Orthorhombic CsLiCu2Br4 from first principles

The starting structure is a calculated one from the Alexandria database (agm004787429).

Method
We optimised the atoms and lattice with plane-wave HSE06 in VASP, keeping the symmetry. We then ran r2SCAN+D3(BJ) (GPAW) on the result. For comparison we relaxed it with r2SCAN (VASP) and the machine-learned potential MACE-MPA-0+D3(BJ).

Computing times, on virtual CPUs of a shared Intel Xeon server
Method | k-points | One run
HSE06 (VASP) | 3×3×3 | not given
r2SCAN (VASP) | 5×5×5 | not given
r2SCAN+D3(BJ) (GPAW) | 5×5×5 | 15 min on 2 CPUs
DD-RSH-CAM (VASP) | 3×3×3 | not given
MACE-MPA-0+D3(BJ) | n/a | under 1 s on 1 CPU
One run is the wall time to compute the 8-atom cell from scratch, at fixed geometry with those k-points, plus any analysis of its bands, orbitals and charges, which differs between methods. One run of DD-RSH-CAM (VASP) leaves out the run for its permittivity. Semilocal runs correct the energies, forces and stresses of HSE06 (VASP) for a coarse k-mesh, and a single run's time leaves them out.

The formation energy's elemental references include the Br2 molecule. The HSE06 k-mesh is coarse, which can put its gap about 0.05 eV off.

Structure
Orthorhombic, I222 (No. 23), with a = 6.750 Å, b = 8.686 Å, c = 9.360 Å
Li 2c (0, 0, 1/2)
Cu 4j (0, 1/2, 0.144)
Br 8k (0.232, 0.158, 0.341)
Cs 2a (0, 0, 0)

Cs has 8 Br at 3.79 to 3.81 Å; Li has 4 Br at 2.56 Å.

Properties
Property | Method and value
Band gap (eV) | HSE06 gives 3.76, r2SCAN gives 2.64, r2SCAN+D3(BJ) gives 2.64
Formation energy (eV/atom) | HSE06 gives −1.208, r2SCAN gives −1.219, MACE-MPA-0+D3(BJ) gives −1.133
Volume per atom (Å³) | HSE06 gives 34.30, r2SCAN gives 32.28, MACE-MPA-0+D3(BJ) gives 31.33
Bulk modulus (GPa) | MACE-MPA-0+D3(BJ) gives 12
Harmonic-mean electron mass (m_e) | r2SCAN gives 0.564
Harmonic-mean hole mass (m_e) | r2SCAN gives 1.75
Shear modulus (GPa) | MACE-MPA-0+D3(BJ) gives 4
Debye temperature from elasticity (K) | MACE-MPA-0+D3(BJ) gives 107

In HSE06 the gap is indirect. The hybrid DD-RSH-CAM in the program VASP disagrees on the band gap, giving 5.84 eV.

Stability
At 0 K, PBEsol in the program VASP finds a vibration that is very soft or unstable.